Relaxed structures: FeCo2PtNi4

One point defect at a time was put into FeCo2PtNi4: Co vacancy; Ni-on-Co antisite; Ni vacancy (next to 4 Co, 4 Fe and 4 Ni). The perfect cell has 32 atoms. Its lattice was held, and the atoms relaxed.

FeCo2PtNi4 (Pmmm), spin-polarized, relaxed in r2SCAN+rVV10:
{"group": "Pmmm", "cell": {"a": 3.572, "b": 3.638, "c": 6.975}, "sites": [["Co", "2s", 0.5, 0, 0.2618], ["Fe", "1c", 0, 0, 0.5], ["Ni", "1f", 0.5, 0.5, 0], ["Ni", "1h", 0.5, 0.5, 0.5], ["Ni", "2r", 0, 0.5, 0.2568], ["Pt", "1a", 0, 0, 0]]}

A neutral Co vacancy in FeCo2PtNi4 (Pmmm), 32-atom cell, spin-polarized, relaxed in r2SCAN:
{"group": "Fmm2", "cell": {"a": 7.305, "b": 14.345, "c": 13.989}, "sites": [["Co", "4a", 0, 0, 0.0046], ["Co", "4a", 0, 0, 0.2469], ["Co", "4a", 0, 0, 0.7429], ["Co", "8c", 0, 0.2493, 0.5056], ["Co", "8c", 0, 0.2496, 0.2437], ["Fe", "8c", 0, 0.1215, 0.6218], ["Fe", "8c", 0, 0.1244, 0.1252], ["Ni", "8b", 0.25, 0.25, 0.1258], ["Ni", "8b", 0.25, 0.25, 0.3747], ["Ni", "8d", 0.248, 0, 0.1245], ["Ni", "8d", 0.25, 0, 0.8753], ["Ni", "16e", 0.2471, 0.1259, 0.0034], ["Ni", "16e", 0.2486, 0.1236, 0.2469], ["Pt", "8c", 0, 0.1224, 0.3789], ["Pt", "8c", 0, 0.1251, 0.874]]}

A neutral Co vacancy in FeCo2PtNi4 (Pmmm), 32-atom cell, spin-polarized, relaxed in PBEsol:
{"group": "Fmm2", "cell": {"a": 7.193, "b": 14.135, "c": 14.048}, "sites": [["Co", "4a", 0, 0, 0.0057], ["Co", "4a", 0, 0, 0.2458], ["Co", "4a", 0, 0, 0.743], ["Co", "8c", 0, 0.2493, 0.5052], ["Co", "8c", 0, 0.2496, 0.2451], ["Fe", "8c", 0, 0.1228, 0.6226], ["Fe", "8c", 0, 0.125, 0.1251], ["Ni", "8b", 0.25, 0.25, 0.1253], ["Ni", "8b", 0.25, 0.25, 0.3754], ["Ni", "8d", 0.2477, 0, 0.1246], ["Ni", "8d", 0.2492, 0, 0.8749], ["Ni", "16e", 0.2475, 0.1257, 0.0039], ["Ni", "16e", 0.2494, 0.1248, 0.2455], ["Pt", "8c", 0, 0.122, 0.3785], ["Pt", "8c", 0, 0.1249, 0.8744]]}

A neutral Co vacancy in FeCo2PtNi4 (Pmmm), 32-atom cell, spin-polarized, relaxed in r2SCAN+rVV10:
{"group": "Fmm2", "cell": {"a": 7.276, "b": 14.289, "c": 13.949}, "sites": [["Co", "4a", 0, 0, 0.0046], ["Co", "4a", 0, 0, 0.2467], ["Co", "4a", 0, 0, 0.7431], ["Co", "8c", 0, 0.2493, 0.5056], ["Co", "8c", 0, 0.2495, 0.2439], ["Fe", "8c", 0, 0.1214, 0.6216], ["Fe", "8c", 0, 0.1244, 0.1252], ["Ni", "8b", 0.25, 0.25, 0.1258], ["Ni", "8b", 0.25, 0.25, 0.3747], ["Ni", "8d", 0.2484, 0, 0.1243], ["Ni", "8d", 0.2499, 0, 0.8755], ["Ni", "16e", 0.2472, 0.1259, 0.0034], ["Ni", "16e", 0.2487, 0.1236, 0.2468], ["Pt", "8c", 0, 0.1223, 0.379], ["Pt", "8c", 0, 0.1251, 0.874]]}

A neutral Ni-on-Co antisite in FeCo2PtNi4 (Pmmm), 32-atom cell, spin-polarized, relaxed in r2SCAN:
{"group": "Fmm2", "cell": {"a": 7.305, "b": 14.345, "c": 13.989}, "sites": [["Co", "4a", 0, 0, 0.0051], ["Co", "4a", 0, 0, 0.2436], ["Co", "4a", 0, 0, 0.7452], ["Co", "8c", 0, 0.2496, 0.0058], ["Co", "8c", 0, 0.2498, 0.2437], ["Fe", "8c", 0, 0.1247, 0.6252], ["Fe", "8c", 0, 0.125, 0.1249], ["Ni", "4a", 0, 0, 0.5057], ["Ni", "8b", 0.25, 0.25, 0.1251], ["Ni", "8b", 0.25, 0.25, 0.3749], ["Ni", "8d", 0.2492, 0, 0.3744], ["Ni", "8d", 0.2493, 0, 0.6251], ["Ni", "16e", 0.2495, 0.1248, 0.5038], ["Ni", "16e", 0.2499, 0.125, 0.7468], ["Pt", "8c", 0, 0.125, 0.3748], ["Pt", "8c", 0, 0.1251, 0.8751]]}

A neutral Ni-on-Co antisite in FeCo2PtNi4 (Pmmm), 32-atom cell, spin-polarized, relaxed in PBEsol:
{"group": "Fmm2", "cell": {"a": 7.193, "b": 14.135, "c": 14.048}, "sites": [["Co", "4a", 0, 0, 0.0053], ["Co", "4a", 0, 0, 0.2443], ["Co", "4a", 0, 0, 0.7447], ["Co", "8c", 0, 0.2497, 0.0055], ["Co", "8c", 0, 0.2498, 0.2445], ["Fe", "8c", 0, 0.125, 0.1251], ["Fe", "8c", 0, 0.125, 0.6251], ["Ni", "4a", 0, 0, 0.5057], ["Ni", "8b", 0.25, 0.25, 0.1252], ["Ni", "8b", 0.25, 0.25, 0.3753], ["Ni", "8d", 0.2492, 0, 0.1251], ["Ni", "8d", 0.2498, 0, 0.3745], ["Ni", "16e", 0.2493, 0.1254, 0.0044], ["Ni", "16e", 0.2499, 0.1251, 0.7456], ["Pt", "8c", 0, 0.125, 0.8749], ["Pt", "8c", 0, 0.1252, 0.3748]]}

A neutral Ni-on-Co antisite in FeCo2PtNi4 (Pmmm), 32-atom cell, spin-polarized, relaxed in r2SCAN+rVV10:
{"group": "Fmm2", "cell": {"a": 7.276, "b": 14.289, "c": 13.949}, "sites": [["Co", "4a", 0, 0, 0.0051], ["Co", "4a", 0, 0, 0.2436], ["Co", "4a", 0, 0, 0.7452], ["Co", "8c", 0, 0.2496, 0.0058], ["Co", "8c", 0, 0.2498, 0.2438], ["Fe", "8c", 0, 0.1247, 0.6252], ["Fe", "8c", 0, 0.1249, 0.1249], ["Ni", "4a", 0, 0, 0.5057], ["Ni", "8b", 0.25, 0.25, 0.1251], ["Ni", "8b", 0.25, 0.25, 0.3749], ["Ni", "8d", 0.2492, 0, 0.3744], ["Ni", "8d", 0.2494, 0, 0.6252], ["Ni", "16e", 0.2496, 0.1248, 0.5038], ["Ni", "16e", 0.2499, 0.125, 0.7467], ["Pt", "8c", 0, 0.125, 0.3748], ["Pt", "8c", 0, 0.1251, 0.8751]]}

A neutral Ni vacancy (next to 4 Co, 4 Fe and 4 Ni) in FeCo2PtNi4 (Pmmm), 32-atom cell, spin-polarized, relaxed in r2SCAN:
{"group": "Fmmm", "cell": {"a": 7.305, "b": 13.989, "c": 14.345}, "sites": [["Co", "16k", 0.25, 0.1187, 0.25], ["Co", "16o", 0.2458, 0.1186, 0], ["Fe", "16n", 0.2478, 0, 0.1249], ["Ni", "4b", 0, 0, 0.5], ["Ni", "8c", 0, 0.25, 0.25], ["Ni", "8h", 0, 0.2495, 0.5], ["Ni", "8i", 0, 0, 0.2492], ["Ni", "16m", 0, 0.121, 0.3764], ["Ni", "16m", 0, 0.1213, 0.1226], ["Pt", "16j", 0.25, 0.25, 0.1246]]}

A neutral Ni vacancy (next to 4 Co, 4 Fe and 4 Ni) in FeCo2PtNi4 (Pmmm), 32-atom cell, spin-polarized, relaxed in PBEsol:
{"group": "Fmmm", "cell": {"a": 7.193, "b": 14.048, "c": 14.135}, "sites": [["Co", "16k", 0.25, 0.1195, 0.25], ["Co", "16o", 0.245, 0.1171, 0], ["Fe", "16n", 0.2468, 0, 0.1243], ["Ni", "4b", 0, 0, 0.5], ["Ni", "8c", 0, 0.25, 0.25], ["Ni", "8h", 0, 0.2496, 0.5], ["Ni", "8i", 0, 0, 0.2495], ["Ni", "16m", 0, 0.1205, 0.375], ["Ni", "16m", 0, 0.1206, 0.1246], ["Pt", "16j", 0.25, 0.25, 0.1245]]}

A neutral Ni vacancy (next to 4 Co, 4 Fe and 4 Ni) in FeCo2PtNi4 (Pmmm), 32-atom cell, spin-polarized, relaxed in r2SCAN+rVV10:
{"group": "Fmmm", "cell": {"a": 7.276, "b": 13.949, "c": 14.289}, "sites": [["Co", "16k", 0.25, 0.1188, 0.25], ["Co", "16o", 0.2453, 0.1184, 0], ["Fe", "16n", 0.2476, 0, 0.1248], ["Ni", "4b", 0, 0, 0.5], ["Ni", "8c", 0, 0.25, 0.25], ["Ni", "8h", 0, 0.2492, 0.5], ["Ni", "8i", 0, 0, 0.2493], ["Ni", "16m", 0, 0.1209, 0.3764], ["Ni", "16m", 0, 0.1212, 0.1225], ["Pt", "16j", 0.25, 0.25, 0.1246]]}
